Relaxed structures: SrFCl

In SrFCl, a fraction x of the Sr atoms was replaced by Ba. Every composition used one cell of 12 atoms with 4 of these sites, and the atoms and the lattice relaxed.

SrFCl (P4/nmm), relaxed in PBE (VASP):
{"group": "P4/nmm", "origin": 2, "cell": {"a": 4.171, "c": 7.056}, "sites": [["Cl", "2c", 0.25, 0.25, 0.3564], ["F", "2a", 0.25, 0.75, 0], ["Sr", "2c", 0.25, 0.25, 0.7992]]}

SrFCl (P4/nmm), relaxed in PBE+D3 (GPAW):
{"group": "P4/nmm", "origin": 2, "cell": {"a": 4.132, "c": 7.022}, "sites": [["Cl", "2c", 0.25, 0.25, 0.3574], ["F", "2a", 0.25, 0.75, 0], ["Sr", "2c", 0.25, 0.25, 0.7976]]}

SrFCl (P4/nmm), relaxed in LDA (SIESTA):
{"group": "P4/nmm", "origin": 2, "cell": {"a": 4.044, "c": 6.801}, "sites": [["Cl", "2c", 0.25, 0.25, 0.3553], ["F", "2a", 0.25, 0.75, 0], ["Sr", "2c", 0.25, 0.25, 0.7981]]}

BaSrF2Cl2 (Imma), relaxed in PBE+D3 (GPAW):
{"group": "Imma", "cell": {"a": 6.038, "b": 6.084, "c": 14.345}, "sites": [["Ba", "4e", 0, 0.25, 0.6443], ["Cl", "4e", 0, 0.25, 0.4255], ["Cl", "4e", 0, 0.25, 0.9307], ["F", "8g", 0.25, 0.0133, 0.25], ["Sr", "4e", 0, 0.25, 0.1532]]}

BaSrF2Cl2 (Imma), relaxed in LDA (SIESTA):
{"group": "Imma", "cell": {"a": 5.914, "b": 5.955, "c": 13.816}, "sites": [["Ba", "4e", 0, 0.25, 0.6452], ["Cl", "4e", 0, 0.25, 0.4235], ["Cl", "4e", 0, 0.25, 0.9294], ["F", "8g", 0.25, 0.0132, 0.25], ["Sr", "4e", 0, 0.25, 0.1524]]}

BaFCl (P4/nmm), relaxed in PBE+D3 (GPAW):
{"group": "P4/nmm", "origin": 2, "cell": {"a": 4.401, "c": 7.343}, "sites": [["Ba", "2c", 0.25, 0.25, 0.7942], ["Cl", "2c", 0.25, 0.25, 0.3551], ["F", "2a", 0.25, 0.75, 0]]}

BaFCl (P4/nmm), relaxed in LDA (SIESTA):
{"group": "P4/nmm", "origin": 2, "cell": {"a": 4.31, "c": 7.047}, "sites": [["Ba", "2c", 0.25, 0.25, 0.7944], ["Cl", "2c", 0.25, 0.25, 0.3501], ["F", "2a", 0.25, 0.75, 0]]}
